Relaxed structures: CuInO2

In CuInO2, a fraction x of the O atoms was replaced by S. Every composition used one cell of 8 atoms with 4 of these sites, and the atoms and the lattice relaxed.

CuInO2 (started in R-3m), relaxed in TM (VASP):
{"group": "C2/m", "cell": {"a": 5.728, "b": 3.305, "c": 6.136, "beta": 108.07}, "sites": [["Cu", "2a", 0, 0, 0], ["In", "2d", 0, 0.5, 0.5], ["O", "4i", 0.1056, 0, 0.3162]]}

CuInSO (C2/m), relaxed in PBEsol (our DFT code):
{"group": "C2/m", "cell": {"a": 12.932, "b": 3.582, "c": 6.075, "beta": 99.25}, "sites": [["Cu", "4i", 0.2164, 0.5, 0.7414], ["In", "2b", 0, 0.5, 0], ["In", "2c", 0, 0, 0.5], ["O", "4i", 0.0733, 0.5, 0.6949], ["S", "4i", 0.1203, 0, 0.2047]]}

CuInSO (C2/m), relaxed in r2SCAN+D3(BJ) (our DFT code):
{"group": "C2/m", "cell": {"a": 13.001, "b": 3.562, "c": 6.046, "beta": 99.75}, "sites": [["Cu", "4i", 0.2157, 0.5, 0.7437], ["In", "2b", 0, 0.5, 0], ["In", "2c", 0, 0, 0.5], ["O", "4i", 0.0725, 0.5, 0.6966], ["S", "4i", 0.1212, 0, 0.2073]]}

CuInSO (C2/m), relaxed in TM (VASP):
{"group": "C2/m", "cell": {"a": 13.149, "b": 3.555, "c": 6.052, "beta": 100.45}, "sites": [["Cu", "4i", 0.2163, 0.5, 0.7482], ["In", "2b", 0, 0.5, 0], ["In", "2c", 0, 0, 0.5], ["O", "4i", 0.0727, 0.5, 0.6985], ["S", "4i", 0.1211, 0, 0.2103]]}

CuInSO (C2/m), relaxed in HSE06 (our DFT code):
{"group": "C2/m", "cell": {"a": 13.046, "b": 3.586, "c": 6.087, "beta": 99.19}, "sites": [["Cu", "4i", 0.2153, 0.5, 0.7422], ["In", "2b", 0, 0.5, 0], ["In", "2c", 0, 0, 0.5], ["O", "4i", 0.0713, 0.5, 0.6958], ["S", "4i", 0.1197, 0, 0.2051]]}

CuInSO (C2/m), relaxed in AM05 (SIESTA):
{"group": "C2/m", "cell": {"a": 13.06, "b": 3.591, "c": 6.117, "beta": 99.56}, "sites": [["Cu", "4i", 0.2157, 0, 0.2515], ["In", "2b", 0, 0.5, 0], ["In", "2c", 0, 0, 0.5], ["O", "4i", 0.0724, 0, 0.1958], ["S", "4i", 0.1207, 0.5, 0.7046]]}

Cu2In2S3O (Cm), relaxed in PBEsol (our DFT code):
{"group": "Cm", "cell": {"a": 13.411, "b": 3.744, "c": 6.385, "beta": 97.03}, "sites": [["Cu", "2a", 0.0106, 0.5, 0.5026], ["Cu", "2a", 0.4769, 0.5, 0.9938], ["In", "2a", 0.25, 0.5, 0.2311], ["In", "2a", 0.2658, 0, 0.7723], ["O", "2a", 0.3371, 0.5, 0.9488], ["S", "2a", 0.1377, 0, 0.0508], ["S", "2a", 0.1652, 0.5, 0.5685], ["S", "2a", 0.3567, 0, 0.4321]]}

Cu2In2S3O (Cm), relaxed in HSE06 (our DFT code):
{"group": "Cm", "cell": {"a": 13.585, "b": 3.75, "c": 6.431, "beta": 98.03}, "sites": [["Cu", "2a", 0.0112, 0.5, 0.5002], ["Cu", "2a", 0.476, 0.5, 0.9957], ["In", "2a", 0.2521, 0.5, 0.2306], ["In", "2a", 0.2637, 0, 0.7726], ["O", "2a", 0.3347, 0.5, 0.9513], ["S", "2a", 0.1397, 0, 0.0483], ["S", "2a", 0.1664, 0.5, 0.5627], ["S", "2a", 0.3563, 0, 0.4387]]}

CuInS2 (C2/m), relaxed in r2SCAN (our DFT code):
{"group": "C2/m", "cell": {"a": 6.712, "b": 3.876, "c": 7.352, "beta": 107.75}, "sites": [["Cu", "2a", 0, 0, 0], ["In", "2d", 0, 0.5, 0.5], ["S", "4i", 0.1007, 0, 0.3024]]}

CuInS2 (C2/m), relaxed in PBEsol (our DFT code):
{"group": "C2/m", "cell": {"a": 6.685, "b": 3.861, "c": 7.31, "beta": 107.85}, "sites": [["Cu", "2a", 0, 0, 0], ["In", "2d", 0, 0.5, 0.5], ["S", "4i", 0.1005, 0, 0.3025]]}

CuInS2 (C2/m), relaxed in r2SCAN+D3(BJ) (our DFT code):
{"group": "C2/m", "cell": {"a": 6.658, "b": 3.845, "c": 7.341, "beta": 107.66}, "sites": [["Cu", "2a", 0, 0, 0], ["In", "2d", 0, 0.5, 0.5], ["S", "4i", 0.1003, 0, 0.3017]]}

CuInS2 (C2/m), relaxed in HSE06 (our DFT code):
{"group": "C2/m", "cell": {"a": 6.726, "b": 3.883, "c": 7.371, "beta": 107.67}, "sites": [["Cu", "2a", 0, 0, 0], ["In", "2d", 0, 0.5, 0.5], ["S", "4i", 0.1019, 0, 0.3051]]}
